Relaxed structures: Co5NiAg2

In Co5NiAg2, one Ag atom in 6 (next to 2 Ag and 11 Co) was replaced by In, Pt or Au. All runs used one cell of 24 atoms, in which the atoms and the lattice relaxed.

In substituting for Ag (next to 2 Ag and 11 Co) in Co5NiAg2 (Cm), 1 in 6, spin-polarized, relaxed in PBEsol:
24
Lattice="4.5421 -3.8926 0.2924 4.5421 3.8926 0.2924 -3.5323 0 8.031" pbc="T T T"
Ag 3.271 -1.298 0.877
Ag 3.271 1.298 0.877
Ag 7.815 0 1.164
Ni 5.331 -2.597 1.864
Ni 5.332 0 1.871
Ni 5.331 2.597 1.864
Co 2.211 -2.597 3.054
Co 2.206 0 3.054
Co 2.211 2.597 3.054
Co -0.323 0 3.284
Co 4.218 -1.308 3.565
Co 4.218 1.308 3.565
Co 1.081 -1.31 4.709
Co 1.081 1.31 4.709
Co 5.644 0 5.004
Ag 3.164 -2.602 5.746
Ag 3.164 2.602 5.746
In 3.17 0 5.752
Co 0.65 -2.59 6.746
Co 0.615 0 6.747
Co 0.65 2.59 6.746
Co -2.24 0 7.597
Co 2.276 -1.3 7.899
Co 2.276 1.3 7.899

Pt substituting for Ag (next to 2 Ag and 11 Co) in Co5NiAg2 (Cm), 1 in 6, spin-polarized, relaxed in PBEsol:
24
Lattice="4.5131 -3.8817 0.2951 4.5131 3.8817 0.2951 -3.5032 0 8.0035" pbc="T T T"
Ag 3.266 -1.293 0.875
Ag 3.266 1.293 0.875
Ag 7.772 0 1.203
Ni 5.324 -2.592 1.871
Ni 5.308 0 1.853
Ni 5.324 2.592 1.871
Co 2.191 -2.6 3.064
Co 2.232 0 3.088
Co 2.191 2.6 3.064
Co -0.309 0 3.272
Co 4.196 -1.302 3.573
Co 4.196 1.302 3.573
Co 1.095 -1.285 4.721
Co 1.095 1.285 4.721
Co 5.556 0 5.012
Ag 3.141 -2.601 5.716
Pt 3.14 0 5.71
Ag 3.141 2.601 5.716
Co 0.564 -2.602 6.716
Co 0.659 0 6.717
Co 0.564 2.602 6.716
Co -2.264 0 7.556
Co 2.315 -1.297 7.82
Co 2.315 1.297 7.82

Au substituting for Ag (next to 2 Ag and 11 Co) in Co5NiAg2 (Cm), 1 in 6, spin-polarized, relaxed in PBEsol:
24
Lattice="4.5216 -3.8827 0.3043 4.5216 3.8827 0.3043 -3.4957 0 8.0349" pbc="T T T"
Ag 3.264 -1.294 0.88
Ag 3.264 1.294 0.88
Ag 7.783 0 1.199
Ni 5.318 -2.588 1.889
Ni 5.311 0 1.883
Ni 5.318 2.588 1.889
Co 2.205 -2.593 3.07
Co 2.217 0 3.072
Co 2.205 2.593 3.07
Co -0.315 0 3.291
Co 4.205 -1.299 3.598
Co 4.205 1.299 3.598
Co 1.101 -1.289 4.723
Co 1.101 1.289 4.723
Co 5.607 0 5.027
Ag 3.162 -2.603 5.761
Au 3.165 0 5.768
Ag 3.162 2.603 5.761
Co 0.657 0 6.749
Co 0.629 -2.593 6.75
Co 0.629 2.593 6.75
Co -2.236 0 7.6
Co 2.306 -1.302 7.896
Co 2.306 1.302 7.896
